Monoclinic YZnSiN3 from first principles

The starting structure is that of YGa2N3 (Cmc2_1), with Ga replaced by equal parts of Zn and Si in one ordered arrangement.

Method
We optimised the atoms and lattice with plane-wave r2SCAN in VASP, keeping the symmetry. We then ran G0W0@PBEsol (VASP) on the result. For comparison we relaxed it with PBEsol (Quantum ESPRESSO).

Computing times, on virtual CPUs of a shared server
Method | k-points | One run
r2SCAN (VASP) | 5×5×5 | not given
r2SCAN (GPAW) | 5×5×5 | 11 min on 8 CPUs
PBEsol (Quantum ESPRESSO) | 5×5×5 | not given
r2SCAN+rVV10 (VASP) | 5×5×5 | not given
r2SCANh (VASP) | 3×3×3 | not given
G0W0@PBEsol (VASP) | 2×2×2 | not given
One run is the wall time to compute the 12-atom cell from scratch, at fixed geometry with those k-points, plus any analysis of its bands, orbitals and charges, which differs between methods.

The G0W0@PBEsol k-mesh misses a band edge, which was reached by a step of 0.08 eV along the r2SCAN bands.

Properties
Property | r2SCAN | G0W0@PBEsol | PBEsol
Band gap (eV) | 2.58 | 3.36 | 2.17
Formation energy (eV/atom) | −1.258 | n/a | −1.152
Volume per atom (Å³) | 12.36 | n/a | 12.22
Harmonic-mean electron mass (m_e) | 0.636 | n/a | 0.630

In r2SCAN the gap is indirect; the conduction edge is mainly Y d.

Stability
At 0 K, the machine-learned potential PET-OMat-S finds no imaginary vibration in a supercell of 24 atoms.

Structure
data_YZnSiN3
_symmetry_space_group_name_H-M 'Cc'
_symmetry_Int_Tables_number 9
_cell_length_a 10.104
_cell_length_b 5.771
_cell_length_c 5.086
_cell_angle_alpha 90
_cell_angle_beta 90.63
_cell_angle_gamma 90
loop_
_atom_site_label
_atom_site_fract_x
_atom_site_fract_y
_atom_site_fract_z
N1 0.1847 0.106 0.8262
N2 0.3002 0.3356 0.3848
N3 0.0171 0.2963 0.437
Si1 0.1734 0.1632 0.4867
Zn1 0.3233 0.6674 0.4897
Y1 0.0011 0.6947 0.4636

Y has 5 N at 2.22 to 2.69 Å; Zn has 4 N at 2.00 to 2.11 Å; Si has 4 N at 1.71 to 1.77 Å.